Computed properties of CuPbBi (F-43m)

This crystal was built from AgSnBi (F-43m) by replacing Ag by Cu, then replacing Sn by Pb.

How was it computed?
Our DFT code relaxed the cell in PBEsol, with our DFT code's soft PAW datasets, plane waves to 420 eV, Gaussian smearing of 0.1 eV. That geometry also served for TASK (VASP). A copy was also relaxed with the hybrid HSE06 (our DFT code) and the machine-learned potential PET-OMat-S.

Computing times, on virtual CPUs of a shared AMD EPYC server
Method | k-points | One run
PBEsol (our DFT code) | 10×10×10 | 14 s on 1 CPU
TASK (VASP) | 10×10×10 | not given
r2SCAN (VASP) | 10×10×10 | not given
M06-SX (VASP) | 6×6×6 | not given
HSE06 (our DFT code) | 10×10×10 | 34 s on 8 CPUs
PET-OMat-S | n/a | under 1 s on 1 CPU
One run is the wall time to compute the 3-atom cell from scratch, at fixed geometry with those k-points, plus any analysis of its bands, orbitals and charges, which differs between methods.

The Fermi velocity is from interpolated bands, which at times puts it 10 to 20% too low. HSE06 tends to make a metal's bands too wide and its moments too large, so a GGA is often nearer to measurement. TASK is a meta-GGA for band gaps, whose exchange depends strongly on the kinetic energy density, with LDA correlation. The density of states is a broadened average over interpolated bands, and can be 20% or more from the value at the Fermi level itself.

Where are the atoms?
The crystal is cubic (F-43m). Its primitive cell in fractional coordinates:
a, b, c = 4.733, 4.733, 4.733 Å; α, β, γ = 60°, 60°, 60°
Cu 0 0 0
Pb 0.75 0.75 0.75
Bi 0.25 0.25 0.25

What is known of its stability?
At 0 K, PBEsol finds no imaginary vibration at the zone centre. In PBEsol it is unstable against its elements.

What does the calculation predict?
Property | PBEsol | HSE06 | PET-OMat-S | TASK
Formation energy (eV/atom) | 0.119 | 0.068 | 0.093 | n/a
Volume per atom (Å³) | 25.00 | 25.94 | 26.41 | n/a
Bulk modulus (GPa) | 64 | 57 | 53 | n/a
Density of states at E_F (states/eV per atom) | 0.34 | 0.21 | n/a | 0.20
Shear modulus (GPa) | 15 | 18 | 11 | n/a
Debye temperature from elasticity (K) | 136 | 149 | 118 | n/a
Highest phonon at Γ (cm⁻¹) | 104 | 98 | 99 | n/a
Mean Fermi velocity (10⁵ m/s) | 6.0 | 5.6 | n/a | 5.3

It has no band gap in PBEsol. It has none in HSE06 either.